Trigonal La4RhAg2In from first principles

The starting structure is a calculated one from the Alexandria database (agm004800015).

Structure relaxed by r2SCAN in the program VASP. Also run on that structure: OFR2 (VASP). Relaxed separately: PBEsol (VASP) and the machine-learned potential PET-OMAD-S.

Computing times, on virtual CPUs of a shared Intel Xeon server
Method | k-points | One run
r2SCAN (VASP) | 9×9×9 | not given
PBEsol (VASP) | 9×9×9 | not given
OFR2 (VASP) | 9×9×9 | not given
PET-OMAD-S | n/a | under 1 s on 1 CPU
PBEsol+DMFT (w2dynamics) | 8×8×8 | 8.6 min on 8 CPUs
One run is the wall time to compute the 8-atom cell from scratch, at fixed geometry with those k-points, plus any analysis of its bands, orbitals and charges, which differs between methods. DMFT's k-points and times are for primitive cells, which can have fewer atoms, and one run covers its bands and all the iterations of its loop.

OFR2 is an orbital-free form of r2SCAN, made for metals, which takes the density's Laplacian in place of the kinetic energy density. The density of states is a broadened average over interpolated bands, and can be 20% or more from the value at the Fermi level itself.

The crystal is trigonal, R-3m (No. 166, hexagonal axes), with a = 5.389 Å, c = 25.843 Å. Its sites are Rh 3a (0, 0, 0); Ag 6c (0, 0, 0.2358); In 3b (0, 0, 1/2); La 6c (0, 0, 0.1109), 6c (0, 0, 0.3665).

At 0 K, PET-OMAD-S finds almost no stiffness against one strain.

Formation energy (eV/atom): r2SCAN gives −0.517, PBEsol gives −0.430, PET-OMAD-S gives −0.541
Volume per atom (Å³): r2SCAN gives 27.08, PBEsol gives 25.83, PET-OMAD-S gives 26.08
Density of states at E_F (states/eV per atom): r2SCAN gives 0.65, PBEsol gives 0.74, OFR2 gives 0.72

It has no band gap in r2SCAN. Dynamical mean-field theory (PBEsol+DMFT in w2dynamics; U = 4.5 eV and J = 0.67 eV on Rh d; no 4f states) describes the paramagnet at 600 K. Such results depend on U and J. The paramagnet is a Fermi liquid. It has a mass enhancement of 1.0 and no large unscreened d moment.